Relaxed structures: Pb4SeTe3

In Pb4SeTe3, every Pb atom was replaced by Ge or Ba. Each began in the structure of Pb4SeTe3, and the atoms and the lattice relaxed within its symmetry.

Pb4SeTe3 (Cmmm), relaxed in PBEsol (our DFT code):
{"group": "Cmmm", "cell": {"a": 8.992, "b": 12.726, "c": 4.497}, "sites": [["Pb", "4g", 0.2389, 0, 0], ["Pb", "4j", 0, 0.244, 0.5], ["Se", "2d", 0, 0, 0.5], ["Te", "2c", 0, 0.5, 0.5], ["Te", "4e", 0.25, 0.25, 0]]}

Pb4SeTe3 (Cmmm), relaxed in LDA (GPAW):
{"group": "Cmmm", "cell": {"a": 8.886, "b": 12.577, "c": 4.444}, "sites": [["Pb", "4g", 0.239, 0, 0], ["Pb", "4j", 0, 0.244, 0.5], ["Se", "2d", 0, 0, 0.5], ["Te", "2c", 0, 0.5, 0.5], ["Te", "4e", 0.25, 0.25, 0]]}

Pb4SeTe3 (Cmmm), relaxed in mBEEF (VASP):
{"group": "Cmmm", "cell": {"a": 9.084, "b": 12.854, "c": 4.541}, "sites": [["Pb", "4g", 0.2404, 0, 0], ["Pb", "4j", 0, 0.2447, 0.5], ["Se", "2d", 0, 0, 0.5], ["Te", "2c", 0, 0.5, 0.5], ["Te", "4e", 0.25, 0.25, 0]]}

Ba4SeTe3 (Cmmm), relaxed in LDA (GPAW):
{"group": "Cmmm", "cell": {"a": 9.605, "b": 13.575, "c": 4.798}, "sites": [["Ba", "4g", 0.2402, 0, 0], ["Ba", "4j", 0, 0.2448, 0.5], ["Se", "2d", 0, 0, 0.5], ["Te", "2c", 0, 0.5, 0.5], ["Te", "4e", 0.25, 0.25, 0]]}

Ba4SeTe3 (Cmmm), relaxed in mBEEF (VASP):
{"group": "Cmmm", "cell": {"a": 9.898, "b": 13.99, "c": 4.943}, "sites": [["Ba", "4g", 0.2407, 0, 0], ["Ba", "4j", 0, 0.2449, 0.5], ["Se", "2d", 0, 0, 0.5], ["Te", "2c", 0, 0.5, 0.5], ["Te", "4e", 0.25, 0.25, 0]]}

Ba4SeTe3 (Cmmm), held on the lattice of Pb4SeTe3, relaxed in PBEsol (our DFT code):
{"group": "Cmmm", "cell": {"a": 8.992, "b": 12.727, "c": 4.497}, "sites": [["Ba", "4g", 0.2389, 0, 0], ["Ba", "4j", 0, 0.2442, 0.5], ["Se", "2d", 0, 0, 0.5], ["Te", "2c", 0, 0.5, 0.5], ["Te", "4e", 0.25, 0.25, 0]]}

Ba4SeTe3 (Cmmm), held on the lattice of Pb4SeTe3, relaxed in r2SCAN (our DFT code):
{"group": "Cmmm", "cell": {"a": 9.116, "b": 12.901, "c": 4.56}, "sites": [["Ba", "4g", 0.2389, 0, 0], ["Ba", "4j", 0, 0.2442, 0.5], ["Se", "2d", 0, 0, 0.5], ["Te", "2c", 0, 0.5, 0.5], ["Te", "4e", 0.25, 0.25, 0]]}

Ba4SeTe3 (Cmmm), held on the lattice of Pb4SeTe3, relaxed in mBEEF (VASP):
{"group": "Cmmm", "cell": {"a": 9.081, "b": 12.855, "c": 4.543}, "sites": [["Ba", "4g", 0.2391, 0, 0], ["Ba", "4j", 0, 0.2443, 0.5], ["Se", "2d", 0, 0, 0.5], ["Te", "2c", 0, 0.5, 0.5], ["Te", "4e", 0.25, 0.25, 0]]}
